Relaxed structures: MnPd2PtO6

Biaxial strain was applied to MnPd2PtO6 in the (001) plane. Positive strain is tensile. Indices refer to the conventional cell of the ordered crystal (Cmmm). The atoms and the rest of the lattice relaxed, so that the only stress is the imposed one.

MnPd2PtO6 (Cmmm), spin-polarized, relaxed in PBEsol:
{"group": "Cmmm", "cell": {"a": 7.26, "b": 9.97, "c": 3.05}, "sites": [["Mn", "2a", 0, 0, 0], ["O", "4j", 0, 0.1301, 0.5], ["O", "8p", 0.2075, 0.376, 0], ["Pd", "4f", 0.25, 0.25, 0.5], ["Pt", "2b", 0, 0.5, 0]]}

MnPd2PtO6 (Cmmm), -0.75% biaxial strain in the (001) plane, spin-polarized, relaxed in r2SCAN:
{"group": "Cmmm", "cell": {"a": 7.075, "b": 9.853, "c": 3.207}, "sites": [["Mn", "2a", 0, 0, 0], ["O", "4j", 0, 0.1443, 0.5], ["O", "8p", 0.2097, 0.3729, 0], ["Pd", "4f", 0.25, 0.25, 0.5], ["Pt", "2b", 0, 0.5, 0]]}

MnPd2PtO6 (Cmmm), -0.75% biaxial strain in the (001) plane, spin-polarized, relaxed in PBEsol:
{"group": "Cmmm", "cell": {"a": 7.205, "b": 9.895, "c": 3.083}, "sites": [["Mn", "2a", 0, 0, 0], ["O", "4j", 0, 0.1318, 0.5], ["O", "8p", 0.2089, 0.3756, 0], ["Pd", "4f", 0.25, 0.25, 0.5], ["Pt", "2b", 0, 0.5, 0]]}

MnPd2PtO6 (Cmmm), -0.75% biaxial strain in the (001) plane, spin-polarized, relaxed in HSE06:
{"group": "Cmmm", "cell": {"a": 7.072, "b": 9.884, "c": 3.138}, "sites": [["Mn", "2a", 0, 0, 0], ["O", "4j", 0, 0.1555, 0.5], ["O", "8p", 0.2087, 0.3715, 0], ["Pd", "4f", 0.25, 0.25, 0.5], ["Pt", "2b", 0, 0.5, 0]]}

MnPd2PtO6 (Cmmm), +0.75% biaxial strain in the (001) plane, spin-polarized, relaxed in r2SCAN:
{"group": "Cmmm", "cell": {"a": 7.182, "b": 10.002, "c": 3.14}, "sites": [["Mn", "2a", 0, 0, 0], ["O", "4j", 0, 0.1429, 0.5], ["O", "8p", 0.2074, 0.3739, 0], ["Pd", "4f", 0.25, 0.25, 0.5], ["Pt", "2b", 0, 0.5, 0]]}

MnPd2PtO6 (Cmmm), +0.75% biaxial strain in the (001) plane, spin-polarized, relaxed in PBEsol (doubtful):
{"group": "Cmmm", "cell": {"a": 7.314, "b": 10.044, "c": 3.017}, "sites": [["Mn", "2a", 0, 0, 0], ["O", "4j", 0, 0.1282, 0.5], ["O", "8p", 0.2061, 0.3764, 0], ["Pd", "4f", 0.25, 0.25, 0.5], ["Pt", "2b", 0, 0.5, 0]]}

MnPd2PtO6 (Cmmm), +0.75% biaxial strain in the (001) plane, spin-polarized, relaxed in HSE06:
{"group": "Cmmm", "cell": {"a": 7.179, "b": 10.033, "c": 3.099}, "sites": [["Mn", "2a", 0, 0, 0], ["O", "4j", 0, 0.1571, 0.5], ["O", "8p", 0.2067, 0.3721, 0], ["Pd", "4f", 0.25, 0.25, 0.5], ["Pt", "2b", 0, 0.5, 0]]}

MnPd2PtO6 (Cmmm), +1.5% biaxial strain in the (001) plane, spin-polarized, relaxed in r2SCAN:
{"group": "Cmmm", "cell": {"a": 7.235, "b": 10.076, "c": 3.107}, "sites": [["Mn", "2a", 0, 0, 0], ["O", "4j", 0, 0.1404, 0.5], ["O", "8p", 0.2061, 0.3743, 0], ["Pd", "4f", 0.25, 0.25, 0.5], ["Pt", "2b", 0, 0.5, 0]]}

MnPd2PtO6 (Cmmm), +1.5% biaxial strain in the (001) plane, spin-polarized, relaxed in PBEsol:
{"group": "Cmmm", "cell": {"a": 7.369, "b": 10.119, "c": 2.988}, "sites": [["Mn", "2a", 0, 0, 0], ["O", "4j", 0, 0.1266, 0.5], ["O", "8p", 0.2046, 0.3767, 0], ["Pd", "4f", 0.25, 0.25, 0.5], ["Pt", "2b", 0, 0.5, 0]]}

MnPd2PtO6 (Cmmm), +1.5% biaxial strain in the (001) plane, spin-polarized, relaxed in HSE06:
{"group": "Cmmm", "cell": {"a": 7.232, "b": 10.108, "c": 3.081}, "sites": [["Mn", "2a", 0, 0, 0], ["O", "4j", 0, 0.1577, 0.5], ["O", "8p", 0.2057, 0.3723, 0], ["Pd", "4f", 0.25, 0.25, 0.5], ["Pt", "2b", 0, 0.5, 0]]}

MnPd2PtO6 (Cmmm), +1.5% biaxial strain in the (001) plane, other dimensions held, spin-polarized, relaxed in r2SCAN:
{"group": "Cmmm", "cell": {"a": 7.235, "b": 10.076, "c": 3.175}, "sites": [["Mn", "2a", 0, 0, 0], ["O", "4j", 0, 0.1432, 0.5], ["O", "8p", 0.2055, 0.3732, 0], ["Pd", "4f", 0.25, 0.25, 0.5], ["Pt", "2b", 0, 0.5, 0]]}

MnPd2PtO6 (Cmmm), +1.5% biaxial strain in the (001) plane, other dimensions held, spin-polarized, relaxed in PBEsol (doubtful):
{"group": "Cmmm", "cell": {"a": 7.369, "b": 10.119, "c": 3.05}, "sites": [["Mn", "2a", 0, 0, 0], ["O", "4j", 0, 0.1272, 0.5], ["O", "8p", 0.2039, 0.3753, 0], ["Pd", "4f", 0.25, 0.25, 0.5], ["Pt", "2b", 0, 0.5, 0]]}

MnPd2PtO6 (Cmmm), +1.5% biaxial strain in the (001) plane, other dimensions held, spin-polarized, relaxed in HSE06:
{"group": "Cmmm", "cell": {"a": 7.232, "b": 10.108, "c": 3.118}, "sites": [["Mn", "2a", 0, 0, 0], ["O", "4j", 0, 0.1571, 0.5], ["O", "8p", 0.2053, 0.3716, 0], ["Pd", "4f", 0.25, 0.25, 0.5], ["Pt", "2b", 0, 0.5, 0]]}
